Relaxed structures: GeSb2Te4

In GeSb2Te4, every Te atom was replaced by S or Se. Each began in the structure of GeSb2Te4, and the atoms and the lattice relaxed within its symmetry.

GeSb2Te4 (R-3m), relaxed in LAK (VASP):
{"group": "R-3m", "cell": {"a": 4.407, "c": 39.946}, "sites": [["Ge", "3a", 0, 0, 0], ["Sb", "6c", 0, 0, 0.1399], ["Te", "6c", 0, 0, 0.2917], ["Te", "6c", 0, 0, 0.4301]]}

GeSb2Te4 (R-3m), relaxed in LDA (SIESTA):
{"group": "R-3m", "cell": {"a": 4.268, "c": 38.572}, "sites": [["Ge", "3a", 0, 0, 0], ["Sb", "6c", 0, 0, 0.1421], ["Te", "6c", 0, 0, 0.2917], ["Te", "6c", 0, 0, 0.4296]]}

GeSb2S4 (R-3m), unstable to distortion according to a learned potential, relaxed in r2SCAN (VASP):
{"group": "R-3m", "cell": {"a": 3.46, "c": 47.448}, "sites": [["Ge", "3a", 0, 0, 0], ["S", "6c", 0, 0, 0.3044], ["S", "6c", 0, 0, 0.4282], ["Sb", "6c", 0, 0, 0.13]]}

GeSb2S4 (R-3m), unstable to distortion according to a learned potential, relaxed in PBEsol (VASP):
{"group": "R-3m", "cell": {"a": 3.442, "c": 44.525}, "sites": [["Ge", "3a", 0, 0, 0], ["S", "6c", 0, 0, 0.3023], ["S", "6c", 0, 0, 0.4271], ["Sb", "6c", 0, 0, 0.1316]]}

GeSb2S4 (R-3m), unstable to distortion according to a learned potential, relaxed in LAK (VASP):
{"group": "R-3m", "cell": {"a": 3.5, "c": 48.934}, "sites": [["Ge", "3a", 0, 0, 0], ["S", "6c", 0, 0, 0.3055], ["S", "6c", 0, 0, 0.4256], ["Sb", "6c", 0, 0, 0.1262]]}

GeSb2Se4 (R-3m), relaxed in r2SCAN (VASP):
{"group": "R-3m", "cell": {"a": 3.944, "c": 37.88}, "sites": [["Ge", "3a", 0, 0, 0], ["Sb", "6c", 0, 0, 0.1361], ["Se", "6c", 0, 0, 0.2943], ["Se", "6c", 0, 0, 0.4259]]}

GeSb2Se4 (R-3m), relaxed in PBEsol (VASP):
{"group": "R-3m", "cell": {"a": 3.897, "c": 37.532}, "sites": [["Ge", "3a", 0, 0, 0], ["Sb", "6c", 0, 0, 0.1357], ["Se", "6c", 0, 0, 0.2937], ["Se", "6c", 0, 0, 0.4244]]}

GeSb2Se4 (R-3m), relaxed in LAK (VASP):
{"group": "R-3m", "cell": {"a": 4.092, "c": 38.272}, "sites": [["Ge", "3a", 0, 0, 0], ["Sb", "6c", 0, 0, 0.1339], ["Se", "6c", 0, 0, 0.2944], ["Se", "6c", 0, 0, 0.4268]]}

GeSb2Se4 (R-3m), relaxed in LDA (SIESTA):
{"group": "R-3m", "cell": {"a": 3.967, "c": 36.887}, "sites": [["Ge", "3a", 0, 0, 0], ["Sb", "6c", 0, 0, 0.1369], ["Se", "6c", 0, 0, 0.2932], ["Se", "6c", 0, 0, 0.4254]]}
